Crystal record: Ta3NbSe8 (R-3m)

Ta3NbSe8 was derived from TaSe2 (R-3m) by replacing 25% of the Ta by Nb in an ordered pattern.

We optimised the atoms and lattice with plane-wave r2SCAN+D3(BJ) in our DFT code, keeping the symmetry. We then ran the hybrid HSEsol (our DFT code) on the result. For comparison we relaxed it with rVV10 (our DFT code).

Computing times, on virtual CPUs of a shared AMD EPYC server
Method | k-points | One run
r2SCAN+D3(BJ) (our DFT code) | 5×5×5 | 73 s on 1 CPU
rVV10 (our DFT code) | 5×5×5 | 43 s on 1 CPU
r2SCAN+rVV10 (VASP) | 5×5×5 | not given
HSEsol (our DFT code) | 5×5×5 | 1.7 min on 8 CPUs
One run is the wall time to compute the 12-atom cell from scratch, at fixed geometry with those k-points, plus any analysis of its bands, orbitals and charges, which differs between methods.

HSEsol tends to make a metal's bands too wide and its moments too large, so a GGA is often nearer to measurement. HSEsol is HSE06's screened hybrid on PBEsol in place of PBE. The density of states is a broadened average over interpolated bands, and can be 20% or more from the value at the Fermi level itself.

data_Ta3NbSe8
_symmetry_space_group_name_H-M 'R-3m'
_symmetry_Int_Tables_number 166
_cell_length_a 6.966
_cell_length_b 6.966
_cell_length_c 19.24
_cell_angle_alpha 90
_cell_angle_beta 90
_cell_angle_gamma 120
loop_
_atom_site_label
_atom_site_fract_x
_atom_site_fract_y
_atom_site_fract_z
Se1 0 0 0.2485
Se2 0.1676 0.3353 0.0851
Nb1 0 0 0
Ta1 0 0.5 0

Property | Method and value
Volume per atom (Å³) | r2SCAN+D3(BJ) gives 22.46, rVV10 gives 23.21
Bulk modulus (GPa) | rVV10 gives 40
Density of states within 0.4 eV of E_F (states/eV per atom) | r2SCAN+D3(BJ) gives 0.49, HSEsol gives 0.41, rVV10 gives 0.54
Shear modulus (GPa) | rVV10 gives 20

It has no band gap in r2SCAN+D3(BJ), and the states at the Fermi level are mainly Ta d, Se p and Nb d. It has none in HSEsol either.

At 0 K, r2SCAN+D3(BJ) finds no imaginary vibration at the zone centre.